Relaxed structures: RuNi

The outermost plane of Ru on both faces of a (110) film of RuNi was replaced by Al, Fe or W. The film has 10 atoms in its cell. They relaxed, at the in-plane lattice that an earlier step gave it.

A (110) film of RuNi, about 9 Å thick ({100} on the underlying cubic axes), relaxed in PBE (VASP):
10
Lattice="3.6797 0 0 0 3.6691 0 0 0 20.3382" pbc="T T F"
Ru 1.84 0 6.57
Ni 0 1.835 6.583
Ru 1.84 1.835 8.279
Ni 0 0 8.352
Ru 1.84 0 10.169
Ni 0 1.835 10.169
Ni 0 0 11.986
Ru 1.84 1.835 12.059
Ru 1.84 0 13.769
Ni 0 1.835 13.755

A (110) film of RuNi, about 9 Å thick ({100} on the underlying cubic axes), with Al for the outermost Ru, relaxed in PBE (VASP):
10
Lattice="3.6797 0 0 0 3.6691 0 0 0 20.1988" pbc="T T F"
Al 1.84 0 6.462
Ni 0 1.835 6.546
Ni 0 0 8.276
Ru 1.84 1.835 8.289
Ru 1.84 0 10.099
Ni 0 1.835 10.099
Ni 0 0 11.923
Ru 1.84 1.835 11.91
Al 1.84 0 13.737
Ni 0 1.835 13.653

A (110) film of RuNi, about 9 Å thick ({100} on the underlying cubic axes), with Fe for the outermost Ru, spin-polarized, relaxed in PBE (VASP):
10
Lattice="3.6797 0 0 0 3.6691 0 0 0 20.1988" pbc="T T F"
Fe 1.84 0 6.503
Ni 0 1.835 6.595
Ru 1.84 1.835 8.242
Ni 0 0 8.281
Ru 1.84 0 10.099
Ni 0 1.835 10.099
Ni 0 0 11.918
Ru 1.84 1.835 11.957
Ni 0 1.835 13.604
Fe 1.84 0 13.696

A (110) film of RuNi, about 9 Å thick ({100} on the underlying cubic axes), with W for the outermost Ru, relaxed in PBE (VASP):
10
Lattice="3.6797 0 0 0 3.6691 0 0 0 20.1988" pbc="T T F"
W 1.84 0 6.426
Ni 0 1.835 6.487
Ni 0 0 8.245
Ru 1.84 1.835 8.183
Ru 1.84 0 10.099
Ni 0 1.835 10.099
Ni 0 0 11.954
Ru 1.84 1.835 12.016
Ni 0 1.835 13.712
W 1.84 0 13.773
